Relaxed structures: HgCd3S3Se

In HgCd3S3Se, every Cd atom was replaced by Be or Mg. Each began in the structure of HgCd3S3Se, and the atoms and the lattice relaxed within its symmetry.

HgCd3S3Se (P3m1), relaxed in PW91 (GPAW):
{"group": "P3m1", "cell": {"a": 4.241, "c": 13.869}, "sites": [["Cd", "1a", 0, 0, 0.0032], ["Cd", "1b", "1/3", "2/3", 0.7599], ["Cd", "1c", "2/3", "1/3", 0.2463], ["Hg", "1a", 0, 0, 0.4906], ["S", "1a", 0, 0, 0.3041], ["S", "1a", 0, 0, 0.8181], ["S", "1c", "2/3", "1/3", 0.0611], ["Se", "1b", "1/3", "2/3", 0.5667]]}

HgCd3S3Se (P3m1), relaxed in optB88-vdW (SIESTA):
{"group": "P3m1", "cell": {"a": 4.252, "c": 13.885}, "sites": [["Cd", "1a", 0, 0, 0.0033], ["Cd", "1b", "1/3", "2/3", 0.7601], ["Cd", "1c", "2/3", "1/3", 0.2465], ["Hg", "1a", 0, 0, 0.4907], ["S", "1a", 0, 0, 0.3039], ["S", "1a", 0, 0, 0.8179], ["S", "1c", "2/3", "1/3", 0.0611], ["Se", "1b", "1/3", "2/3", 0.5665]]}

HgBe3S3Se (P3m1), relaxed in r2SCAN (VASP):
{"group": "P3m1", "cell": {"a": 3.611, "c": 12.438}, "sites": [["Be", "1a", 0, 0, 0.0006], ["Be", "1b", "1/3", "2/3", 0.7799], ["Be", "1c", "2/3", "1/3", 0.2245], ["Hg", "1a", 0, 0, 0.4761], ["S", "1a", 0, 0, 0.2779], ["S", "1a", 0, 0, 0.833], ["S", "1c", "2/3", "1/3", 0.0556], ["Se", "1b", "1/3", "2/3", 0.6025]]}

HgMg3S3Se (P3m1), relaxed in PW91 (GPAW):
{"group": "P3m1", "cell": {"a": 4.13, "c": 13.453}, "sites": [["Hg", "1a", 0, 0, 0.4866], ["Mg", "1a", 0, 0, 0.0054], ["Mg", "1b", "1/3", "2/3", 0.7665], ["Mg", "1c", "2/3", "1/3", 0.2427], ["S", "1a", 0, 0, 0.2951], ["S", "1a", 0, 0, 0.8215], ["S", "1c", "2/3", "1/3", 0.0594], ["Se", "1b", "1/3", "2/3", 0.5728]]}

HgMg3S3Se (P3m1), relaxed in r2SCAN (VASP):
{"group": "P3m1", "cell": {"a": 4.095, "c": 13.367}, "sites": [["Hg", "1a", 0, 0, 0.4864], ["Mg", "1a", 0, 0, 0.0052], ["Mg", "1b", "1/3", "2/3", 0.7658], ["Mg", "1c", "2/3", "1/3", 0.2429], ["S", "1a", 0, 0, 0.2957], ["S", "1a", 0, 0, 0.8214], ["S", "1c", "2/3", "1/3", 0.0598], ["Se", "1b", "1/3", "2/3", 0.5727]]}

HgMg3S3Se (P3m1), relaxed in optB88-vdW (SIESTA):
{"group": "P3m1", "cell": {"a": 4.144, "c": 13.499}, "sites": [["Hg", "1a", 0, 0, 0.4861], ["Mg", "1a", 0, 0, 0.0056], ["Mg", "1b", "1/3", "2/3", 0.7661], ["Mg", "1c", "2/3", "1/3", 0.2434], ["S", "1a", 0, 0, 0.2946], ["S", "1a", 0, 0, 0.8214], ["S", "1c", "2/3", "1/3", 0.0599], ["Se", "1b", "1/3", "2/3", 0.5728]]}

HgMg3S3Se (P3m1), held on the lattice of HgCd3S3Se, relaxed in PBE (VASP):
{"group": "P3m1", "cell": {"a": 4.254, "c": 13.901}, "sites": [["Hg", "1a", 0, 0, 0.488], ["Mg", "1a", 0, 0, 0.005], ["Mg", "1b", "1/3", "2/3", 0.7654], ["Mg", "1c", "2/3", "1/3", 0.2427], ["S", "1a", 0, 0, 0.2964], ["S", "1a", 0, 0, 0.8217], ["S", "1c", "2/3", "1/3", 0.0601], ["Se", "1b", "1/3", "2/3", 0.5706]]}

HgMg3S3Se (P3m1), held on the lattice of HgCd3S3Se, relaxed in r2SCAN (VASP):
{"group": "P3m1", "cell": {"a": 4.215, "c": 13.767}, "sites": [["Hg", "1a", 0, 0, 0.488], ["Mg", "1a", 0, 0, 0.0049], ["Mg", "1b", "1/3", "2/3", 0.7648], ["Mg", "1c", "2/3", "1/3", 0.2431], ["S", "1a", 0, 0, 0.297], ["S", "1a", 0, 0, 0.8213], ["S", "1c", "2/3", "1/3", 0.0603], ["Se", "1b", "1/3", "2/3", 0.5706]]}
